In3AsS2 (Immm)

This crystal was built from Sc3AsS2 (Immm) by replacing Sc by In.

Structure relaxed by r2SCAN in our DFT code. Also run on that structure: RPA@r2SCAN (VASP). Relaxed separately: the hybrid HSE06 (our DFT code) and PBEsol (our DFT code).

Computing times, on virtual CPUs of a shared AMD EPYC server
Method | k-points | One run
r2SCAN (our DFT code) | 10×10×10 | 1.7 min on 1 CPU
PBEsol (our DFT code) | 10×10×10 | 63 s on 1 CPU
revTPSS (VASP) | 10×10×10 | not given
MS-PBEl (VASP) | 10×10×10 | not given
HSE06 (our DFT code) | 8×8×8 | 41 s on 8 CPUs
RPA@r2SCAN (VASP) | n/a | not given
One run is the wall time to compute the 6-atom cell from scratch, at fixed geometry with those k-points, plus any analysis of its bands, orbitals and charges, which differs between methods. The RPA's time for a cell covers about twenty starts of its program, on the primitive cell and several k-meshes, which count as one run.

The formation energy's elemental references include the S8 molecule. The RPA's numerical error is about 5 meV per atom in a crystal with a clear gap and 15 in one without, or at times three times that, so it doesn't resolve smaller differences. HSE06 tends to make a metal's bands too wide and its moments too large, so a GGA is often nearer to measurement. The density of states is a broadened average over interpolated bands, and can be 20% or more from the value at the Fermi level itself.

Property | r2SCAN | HSE06 | PBEsol | RPA@r2SCAN
Formation energy (eV/atom) | −0.503 | −0.397 | −0.392 | −0.499
Volume per atom (Å³) | 22.50 | 22.48 | 21.93 | n/a
Bulk modulus (GPa) | n/a | 65 | 68 | n/a
Density of states at E_F (states/eV per atom) | 0.25 | 0.21 | 0.27 | n/a
Shear modulus (GPa) | n/a | 32 | 32 | n/a
Debye temperature from elasticity (K) | n/a | 273 | 271 | n/a
Highest phonon at Γ (cm⁻¹) | 212 | 206 | 212 | n/a

It has no band gap in r2SCAN, and the states at the Fermi level are mainly In s and In p. It has none in HSE06 either.

At 0 K, r2SCAN finds no imaginary vibration at the zone centre, though the machine-learned potential SevenNet-0 finds it unstable, with imaginary vibration at the zone centre (down to 66i cm⁻¹).

data_In3AsS2
_symmetry_space_group_name_H-M 'Immm'
_symmetry_Int_Tables_number 71
_cell_length_a 3.962
_cell_length_b 5.639
_cell_length_c 12.085
_cell_angle_alpha 90
_cell_angle_beta 90
_cell_angle_gamma 90
loop_
_atom_site_label
_atom_site_fract_x
_atom_site_fract_y
_atom_site_fract_z
S1 0.5 0 0.1793
In1 0 0 0
In2 0 0 0.3353
As1 0 0.5 0